Relaxed structures: In2NP

In In2NP, one N atom in 9 was replaced by C or O. All runs used one cell of 36 atoms, in which the atoms and the lattice relaxed.

In2NP (P3m1), relaxed in PBE (VASP):
{"group": "P3m1", "cell": {"a": 3.883, "c": 6.43}, "sites": [["In", "1a", 0, 0, 0.0353], ["In", "1c", "2/3", "1/3", 0.4688], ["N", "1a", 0, 0, 0.3764], ["P", "1c", "2/3", "1/3", 0.8695]]}

In2NP (P3m1), relaxed in revPBE+D3(BJ) (CP2K):
{"group": "P3m1", "cell": {"a": 3.837, "c": 6.394}, "sites": [["In", "1a", 0, 0, 0.0358], ["In", "1c", "2/3", "1/3", 0.4694], ["N", "1a", 0, 0, 0.3775], ["P", "1c", "2/3", "1/3", 0.8673]]}

C substituting for N in In2NP (P3m1), 1 in 9, spin-polarized, relaxed in PBE (VASP):
{"group": "R3m", "cell": {"a": 11.565, "c": 19.533}, "sites": [["C", "3a", 0, 0, 0.2078], ["In", "3a", 0, 0, 0.3197], ["In", "3a", 0, 0, 0.6545], ["In", "3a", 0, 0, 0.9874], ["In", "9b", 0.1092, 0.2184, 0.1769], ["In", "9b", 0.1103, 0.5552, 0.1779], ["In", "9b", 0.1107, 0.5554, 0.511], ["In", "18c", 0.0008, 0.3325, 0.3197], ["N", "3a", 0, 0, 0.5423], ["N", "3a", 0, 0, 0.8749], ["N", "18c", 0.0005, 0.3347, 0.2079], ["P", "9b", 0.1091, 0.5545, 0.7099], ["P", "9b", 0.1102, 0.5551, 0.3777], ["P", "9b", 0.1107, 0.2214, 0.3792]]}

C substituting for N in In2NP (P3m1), 1 in 9, spin-polarized, relaxed in revPBE+D3(BJ) (CP2K):
{"group": "R3m", "cell": {"a": 11.423, "c": 19.423}, "sites": [["C", "3a", 0, 0, 0.2074], ["In", "3a", 0, 0, 0.3191], ["In", "3a", 0, 0, 0.6547], ["In", "3a", 0, 0, 0.9873], ["In", "9b", 0.1092, 0.2184, 0.1765], ["In", "9b", 0.1106, 0.5553, 0.5107], ["In", "9b", 0.1107, 0.5553, 0.1777], ["In", "18c", 0.0009, 0.3352, 0.9862], ["N", "3a", 0, 0, 0.5423], ["N", "3a", 0, 0, 0.8746], ["N", "18c", 0.0006, 0.3327, 0.5409], ["P", "9b", 0.109, 0.5545, 0.7106], ["P", "9b", 0.1099, 0.5549, 0.3785], ["P", "9b", 0.1105, 0.221, 0.3799]]}

O substituting for N in In2NP (P3m1), 1 in 9, relaxed in PBE (VASP):
{"group": "R3m", "cell": {"a": 11.74, "c": 19.18}, "sites": [["In", "3a", 0, 0, 0.323], ["In", "3a", 0, 0, 0.655], ["In", "3a", 0, 0, 0.9885], ["In", "9b", 0.0973, 0.5486, 0.8438], ["In", "9b", 0.1104, 0.2209, 0.5106], ["In", "9b", 0.1109, 0.2218, 0.8439], ["In", "18c", 0.0013, 0.3336, 0.6556], ["N", "3a", 0, 0, 0.5407], ["N", "3a", 0, 0, 0.8742], ["N", "18c", 0.0011, 0.3334, 0.5412], ["O", "3a", 0, 0, 0.2084], ["P", "9b", 0.1106, 0.5553, 0.0416], ["P", "9b", 0.1107, 0.2214, 0.7098], ["P", "9b", 0.1108, 0.2216, 0.0436]]}

O substituting for N in In2NP (P3m1), 1 in 9, relaxed in revPBE+D3(BJ) (CP2K):
{"group": "R3m", "cell": {"a": 11.598, "c": 19.076}, "sites": [["In", "3a", 0, 0, 0.3232], ["In", "3a", 0, 0, 0.6543], ["In", "3a", 0, 0, 0.9883], ["In", "9b", 0.0996, 0.5498, 0.8439], ["In", "9b", 0.1107, 0.2214, 0.5102], ["In", "9b", 0.1108, 0.2216, 0.8437], ["In", "18c", 0.0017, 0.334, 0.6555], ["N", "3a", 0, 0, 0.5398], ["N", "3a", 0, 0, 0.874], ["N", "18c", 0.0013, 0.3339, 0.5408], ["O", "3a", 0, 0, 0.2076], ["P", "9b", 0.1101, 0.5551, 0.0423], ["P", "9b", 0.1106, 0.2211, 0.7105], ["P", "9b", 0.1106, 0.2213, 0.0445]]}
